Relaxed structures: TaMo2

Films of TaMo2 with (110) faces were cut to different thicknesses. Each has the bulk's composition, and bare surfaces. The in-plane lattice was held at the bulk's, and all atoms relaxed.

TaMo2 (P4/mmm), relaxed in PBEsol:
{"group": "P4/mmm", "cell": {"a": 3.172, "c": 9.53}, "sites": [["Mo", "1a", 0, 0, 0], ["Mo", "1d", 0.5, 0.5, 0.5], ["Mo", "2h", 0.5, 0.5, 0.1615], ["Ta", "2g", 0, 0, 0.3324]]}

TaMo2 (P4/mmm), relaxed in r2SCAN+SOC:
{"group": "P4/mmm", "cell": {"a": 3.192, "c": 9.593}, "sites": [["Mo", "1a", 0, 0, 0], ["Mo", "1d", 0.5, 0.5, 0.5], ["Mo", "2h", 0.5, 0.5, 0.1613], ["Ta", "2g", 0, 0, 0.3327]]}

The (110) surface of TaMo2 (P4/mmm), 4.5 Å film, relaxed in r2SCAN:
12
Lattice="9.5949 0 0 0 4.5149 0 0 0 15.2433" pbc="T T F"
Mo 4.797 0 6.541
Mo 1.544 0 6.585
Mo 8.051 0 6.585
Mo 0 2.257 6.635
Ta 3.198 2.257 6.568
Ta 6.397 2.257 6.568
Mo 0 0 8.608
Ta 3.198 0 8.675
Ta 6.397 0 8.675
Mo 1.544 2.257 8.658
Mo 4.797 2.257 8.703
Mo 8.051 2.257 8.658

The (110) surface of TaMo2 (P4/mmm), 4.5 Å film, relaxed in PBEsol:
12
Lattice="9.5301 0 0 0 4.4865 0 0 0 15.2433" pbc="T T F"
Mo 1.538 0 6.593
Mo 4.765 0 6.561
Mo 7.992 0 6.593
Mo 0 2.243 6.642
Ta 3.176 2.243 6.566
Ta 6.354 2.243 6.566
Mo 0 0 8.601
Ta 3.176 0 8.677
Ta 6.354 0 8.677
Mo 1.538 2.243 8.65
Mo 4.765 2.243 8.683
Mo 7.992 2.243 8.65

The (110) surface of TaMo2 (P4/mmm), 4.5 Å film, relaxed in r2SCAN+SOC:
12
Lattice="9.5936 0 0 0 4.5145 0 0 0 15.2433" pbc="T T F"
Mo 4.797 0 6.539
Mo 1.544 0 6.588
Mo 8.049 0 6.588
Mo 0 2.257 6.634
Ta 3.198 2.257 6.569
Ta 6.396 2.257 6.569
Mo 0 0 8.609
Ta 3.198 0 8.675
Ta 6.396 0 8.675
Mo 1.544 2.257 8.655
Mo 4.797 2.257 8.704
Mo 8.049 2.257 8.655

The (110) surface of TaMo2 (P4/mmm), 6.7 Å film, relaxed in r2SCAN:
18
Lattice="9.5949 0 0 0 4.5149 0 0 0 17.4865" pbc="T T F"
Mo 4.797 0 6.487
Ta 3.193 2.257 6.52
Ta 6.402 2.257 6.52
Mo 1.542 0 6.552
Mo 8.053 0 6.552
Mo 0 2.257 6.622
Mo 0 0 8.743
Ta 3.198 0 8.743
Ta 6.397 0 8.743
Mo 1.568 2.257 8.743
Mo 4.797 2.257 8.743
Mo 8.027 2.257 8.743
Mo 1.542 0 10.935
Mo 8.053 0 10.935
Mo 0 2.257 10.864
Mo 4.797 0 11
Ta 3.193 2.257 10.967
Ta 6.402 2.257 10.967

The (110) surface of TaMo2 (P4/mmm), 6.7 Å film, relaxed in PBEsol:
18
Lattice="9.5301 0 0 0 4.4865 0 0 0 17.4865" pbc="T T F"
Mo 4.765 0 6.513
Ta 3.168 2.243 6.528
Ta 6.362 2.243 6.528
Mo 1.532 0 6.57
Mo 7.999 0 6.57
Mo 0 2.243 6.641
Mo 0 0 8.743
Ta 3.176 0 8.743
Ta 6.354 0 8.743
Mo 1.563 2.243 8.743
Mo 4.765 2.243 8.743
Mo 7.967 2.243 8.743
Mo 0 2.243 10.846
Mo 1.532 0 10.917
Mo 7.999 0 10.917
Mo 4.765 0 10.973
Ta 3.168 2.243 10.958
Ta 6.362 2.243 10.958

The (110) surface of TaMo2 (P4/mmm), 6.7 Å film, relaxed in r2SCAN+SOC:
18
Lattice="9.5936 0 0 0 4.5145 0 0 0 17.4865" pbc="T T F"
Mo 4.797 0 6.486
Ta 3.191 2.257 6.522
Ta 6.402 2.257 6.522
Mo 1.543 0 6.552
Mo 8.051 0 6.552
Mo 0 2.257 6.62
Mo 0 0 8.743
Ta 3.199 0 8.743
Ta 6.395 0 8.743
Mo 1.567 2.257 8.743
Mo 4.797 2.257 8.743
Mo 8.027 2.257 8.743
Mo 1.543 0 10.935
Mo 8.051 0 10.935
Mo 0 2.257 10.866
Mo 4.797 0 11.001
Ta 3.191 2.257 10.965
Ta 6.402 2.257 10.965

The (110) surface of TaMo2 (P4/mmm), 9.0 Å film, relaxed in r2SCAN:
24
Lattice="9.5949 0 0 0 4.5149 0 0 0 19.7298" pbc="T T F"
Mo 4.797 0 6.48
Ta 3.191 2.257 6.531
Ta 6.404 2.257 6.531
Mo 1.543 0 6.557
Mo 8.051 0 6.557
Mo 0 2.257 6.625
Mo 0 0 8.733
Ta 3.197 0 8.718
Ta 6.398 0 8.718
Mo 1.558 2.257 8.737
Mo 4.797 2.257 8.722
Mo 8.037 2.257 8.737
Mo 1.558 0 10.993
Mo 4.797 0 11.007
Mo 8.037 0 10.993
Mo 0 2.257 10.997
Ta 3.197 2.257 11.011
Ta 6.398 2.257 11.011
Mo 0 0 13.105
Ta 3.191 0 13.199
Ta 6.404 0 13.199
Mo 1.543 2.257 13.173
Mo 4.797 2.257 13.25
Mo 8.051 2.257 13.173

The (110) surface of TaMo2 (P4/mmm), 9.0 Å film, relaxed in PBEsol:
24
Lattice="9.5301 0 0 0 4.4865 0 0 0 19.7298" pbc="T T F"
Mo 4.765 0 6.514
Ta 3.167 2.243 6.547
Ta 6.363 2.243 6.547
Mo 1.534 0 6.583
Mo 7.996 0 6.583
Mo 0 2.243 6.654
Mo 0 0 8.744
Ta 3.174 0 8.727
Ta 6.356 0 8.727
Mo 1.552 2.243 8.748
Mo 4.765 2.243 8.73
Mo 7.978 2.243 8.748
Mo 1.552 0 10.982
Mo 4.765 0 11
Mo 7.978 0 10.982
Mo 0 2.243 10.986
Ta 3.174 2.243 11.002
Ta 6.356 2.243 11.002
Mo 0 0 13.076
Mo 1.534 2.243 13.147
Mo 7.996 2.243 13.147
Ta 3.167 0 13.183
Ta 6.363 0 13.183
Mo 4.765 2.243 13.216

The (110) surface of TaMo2 (P4/mmm), 9.0 Å film, relaxed in r2SCAN+SOC:
24
Lattice="9.5936 0 0 0 4.5145 0 0 0 19.7298" pbc="T T F"
Mo 4.797 0 6.48
Ta 3.19 2.257 6.535
Ta 6.404 2.257 6.535
Mo 1.543 0 6.557
Mo 8.05 0 6.557
Mo 0 2.257 6.625
Mo 0 0 8.733
Ta 3.197 0 8.719
Ta 6.397 0 8.719
Mo 1.558 2.257 8.737
Mo 4.797 2.257 8.724
Mo 8.035 2.257 8.737
Mo 1.558 0 10.993
Mo 4.797 0 11.005
Mo 8.035 0 10.993
Mo 0 2.257 10.997
Ta 3.197 2.257 11.011
Ta 6.397 2.257 11.011
Mo 0 0 13.105
Ta 3.19 0 13.195
Ta 6.404 0 13.195
Mo 1.543 2.257 13.173
Mo 4.797 2.257 13.25
Mo 8.05 2.257 13.173
